Relaxed structures: Au3Zn

In Au3Zn, every Au atom was replaced by Ni, Cu, Ga or Pt. Each began in the structure of Au3Zn, and the atoms and the lattice relaxed within its symmetry.

Au3Zn (Pm-3m), relaxed in PBE (GPAW):
{"group": "Pm-3m", "cell": {"a": 4.107}, "sites": [["Au", "3c", 0, 0.5, 0.5], ["Zn", "1a", 0, 0, 0]]}

Au3Zn (Pm-3m), relaxed in r2SCAN+rVV10 (VASP):
{"group": "Pm-3m", "cell": {"a": 4.044}, "sites": [["Au", "3c", 0, 0.5, 0.5], ["Zn", "1a", 0, 0, 0]]}

Ni3Zn (Pm-3m), spin-polarized, relaxed in PBE (GPAW):
{"group": "Pm-3m", "cell": {"a": 3.578}, "sites": [["Ni", "3c", 0, 0.5, 0.5], ["Zn", "1a", 0, 0, 0]]}

Cu3Zn (Pm-3m), relaxed in PBEsol (VASP):
{"group": "Pm-3m", "cell": {"a": 3.618}, "sites": [["Cu", "3c", 0, 0.5, 0.5], ["Zn", "1a", 0, 0, 0]]}

Cu3Zn (Pm-3m), relaxed in PBE (GPAW):
{"group": "Pm-3m", "cell": {"a": 3.688}, "sites": [["Cu", "3c", 0, 0.5, 0.5], ["Zn", "1a", 0, 0, 0]]}

Cu3Zn (Pm-3m), relaxed in r2SCAN+rVV10 (VASP):
{"group": "Pm-3m", "cell": {"a": 3.618}, "sites": [["Cu", "3c", 0, 0.5, 0.5], ["Zn", "1a", 0, 0, 0]]}

Ga3Zn (Pm-3m), unstable to distortion according to a learned potential, relaxed in PBE (GPAW):
{"group": "Pm-3m", "cell": {"a": 4.154}, "sites": [["Ga", "3c", 0, 0.5, 0.5], ["Zn", "1a", 0, 0, 0]]}

Ga3Zn (Pm-3m), unstable to distortion according to a learned potential, relaxed in r2SCAN+rVV10 (VASP):
{"group": "Pm-3m", "cell": {"a": 4.044}, "sites": [["Ga", "3c", 0, 0.5, 0.5], ["Zn", "1a", 0, 0, 0]]}

Pt3Zn (Pm-3m), relaxed in r2SCAN+rVV10 (VASP):
{"group": "Pm-3m", "cell": {"a": 3.889}, "sites": [["Pt", "3c", 0, 0.5, 0.5], ["Zn", "1a", 0, 0, 0]]}

Ga3Zn (Pm-3m), held on the lattice of Au3Zn, relaxed in PBEsol (VASP):
{"group": "Pm-3m", "cell": {"a": 4.021}, "sites": [["Ga", "3c", 0, 0.5, 0.5], ["Zn", "1a", 0, 0, 0]]}

Ga3Zn (Pm-3m), held on the lattice of Au3Zn, relaxed in PBE (GPAW):
{"group": "Pm-3m", "cell": {"a": 4.107}, "sites": [["Ga", "3c", 0, 0.5, 0.5], ["Zn", "1a", 0, 0, 0]]}

Ga3Zn (Pm-3m), held on the lattice of Au3Zn, relaxed in r2SCAN+rVV10 (VASP):
{"group": "Pm-3m", "cell": {"a": 4.044}, "sites": [["Ga", "3c", 0, 0.5, 0.5], ["Zn", "1a", 0, 0, 0]]}
